Relaxed structures: W2B

A uniaxial stress strained W2B along [001]. Positive strain is tensile. The atoms and the rest of the lattice relaxed, so that the only stress is the imposed one.

W2B (I4/mcm), relaxed in r2SCAN (our DFT code):
{"group": "I4/mcm", "cell": {"a": 5.559, "c": 4.762}, "sites": [["B", "4a", 0, 0, 0.25], ["W", "8h", 0.1699, 0.3301, 0.5]]}

W2B (I4/mcm), relaxed in HSE06 (our DFT code):
{"group": "I4/mcm", "cell": {"a": 5.554, "c": 4.743}, "sites": [["B", "4a", 0, 0, 0.25], ["W", "8h", 0.17, 0.33, 0.5]]}

W2B (I4/mcm), -0.75% uniaxial strain along [001], relaxed in r2SCAN (our DFT code):
{"group": "I4/mcm", "cell": {"a": 5.573, "c": 4.725}, "sites": [["B", "4a", 0, 0, 0.25], ["W", "8h", 0.1698, 0.3302, 0.5]]}

W2B (I4/mcm), -0.75% uniaxial strain along [001], relaxed in PBEsol (GPAW):
{"group": "I4/mcm", "cell": {"a": 5.551, "c": 4.712}, "sites": [["B", "4a", 0, 0, 0.25], ["W", "8h", 0.1697, 0.3303, 0.5]]}

W2B (I4/mcm), -0.75% uniaxial strain along [001], relaxed in HSE06 (our DFT code):
{"group": "I4/mcm", "cell": {"a": 5.565, "c": 4.708}, "sites": [["B", "4a", 0, 0, 0.25], ["W", "8h", 0.1699, 0.3301, 0.5]]}

W2B (I4/mcm), -1.5% uniaxial strain along [001], relaxed in r2SCAN (our DFT code):
{"group": "I4/mcm", "cell": {"a": 5.586, "c": 4.689}, "sites": [["B", "4a", 0, 0, 0.25], ["W", "8h", 0.1696, 0.3304, 0.5]]}

W2B (I4/mcm), -1.5% uniaxial strain along [001], relaxed in PBEsol (GPAW):
{"group": "I4/mcm", "cell": {"a": 5.564, "c": 4.677}, "sites": [["B", "4a", 0, 0, 0.25], ["W", "8h", 0.1695, 0.3305, 0.5]]}

W2B (I4/mcm), -1.5% uniaxial strain along [001], relaxed in HSE06 (our DFT code):
{"group": "I4/mcm", "cell": {"a": 5.578, "c": 4.672}, "sites": [["B", "4a", 0, 0, 0.25], ["W", "8h", 0.1699, 0.3301, 0.5]]}

W2B (I4/mcm), -2.25% uniaxial strain along [001], relaxed in r2SCAN (our DFT code):
{"group": "I4/mcm", "cell": {"a": 5.601, "c": 4.653}, "sites": [["B", "4a", 0, 0, 0.25], ["W", "8h", 0.1694, 0.3306, 0.5]]}

W2B (I4/mcm), -2.25% uniaxial strain along [001], relaxed in PBEsol (GPAW):
{"group": "I4/mcm", "cell": {"a": 5.578, "c": 4.641}, "sites": [["B", "4a", 0, 0, 0.25], ["W", "8h", 0.1693, 0.3307, 0.5]]}

W2B (I4/mcm), -2.25% uniaxial strain along [001], relaxed in HSE06 (our DFT code):
{"group": "I4/mcm", "cell": {"a": 5.591, "c": 4.637}, "sites": [["B", "4a", 0, 0, 0.25], ["W", "8h", 0.1698, 0.3302, 0.5]]}

W2B (I4/mcm), -2.25% uniaxial strain along [001], other dimensions held, relaxed in r2SCAN (our DFT code):
{"group": "I4/mcm", "cell": {"a": 5.56, "c": 4.653}, "sites": [["B", "4a", 0, 0, 0.25], ["W", "8h", 0.1695, 0.3305, 0.5]]}

W2B (I4/mcm), -2.25% uniaxial strain along [001], other dimensions held, relaxed in PBEsol (GPAW):
{"group": "I4/mcm", "cell": {"a": 5.538, "c": 4.641}, "sites": [["B", "4a", 0, 0, 0.25], ["W", "8h", 0.1694, 0.3306, 0.5]]}

W2B (I4/mcm), -2.25% uniaxial strain along [001], other dimensions held, relaxed in HSE06 (our DFT code):
{"group": "I4/mcm", "cell": {"a": 5.553, "c": 4.637}, "sites": [["B", "4a", 0, 0, 0.25], ["W", "8h", 0.1697, 0.3303, 0.5]]}
